LiCdBi (F-43m)

This crystal was modelled from LiMgBi (F-43m) by replacing Mg by Cd.

GPAW relaxed the cell in PBEsol, with GPAW's PBE PAW data sets, plane waves to 550 eV, Gaussian smearing of 0.1 eV. A copy was also relaxed with the machine-learned potential PET-OMat-S and r2SCAN (GPAW).

Computing times, on virtual CPUs of a shared Intel Xeon server
Method | k-points | One run
PBEsol (GPAW) | 10×10×10 | 64 s on 2 CPUs
r2SCAN (GPAW) | 10×10×10 | 91 s on 2 CPUs
HSE06 (VASP) | 6×6×6 | not given
PET-OMat-S | n/a | under 1 s on 1 CPU
One run is the wall time to compute the 3-atom cell from scratch, at fixed geometry with those k-points, plus any analysis of its bands, orbitals and charges, which differs between methods.

Formation energy (eV/atom): PBEsol gives −0.261, PET-OMat-S gives −0.248
Volume per atom (Å³): PBEsol gives 26.10, PET-OMat-S gives 27.91, r2SCAN gives 26.84
Bulk modulus (GPa): PBEsol gives 38, PET-OMat-S gives 38, r2SCAN gives 37
Shear modulus (GPa): PBEsol gives 18, PET-OMat-S gives 20, r2SCAN gives 20
Debye temperature from elasticity (K): PBEsol gives 180, PET-OMat-S gives 192, r2SCAN gives 191
Highest TO phonon at Γ (cm⁻¹): PBEsol gives 223, PET-OMat-S gives 205, r2SCAN gives 220

It has no band gap in PBEsol. Local-orbital optB88-vdW in the program CP2K has no result, as it failed a test of convergence.

At 0 K, PBEsol finds no imaginary vibration at the zone centre.

Cubic, F-43m (No. 216), with a = 6.791 Å
Li 4a (0, 0, 0)
Cd 4b (0, 0, 1/2)
Bi 4c (1/4, 1/4, 1/4)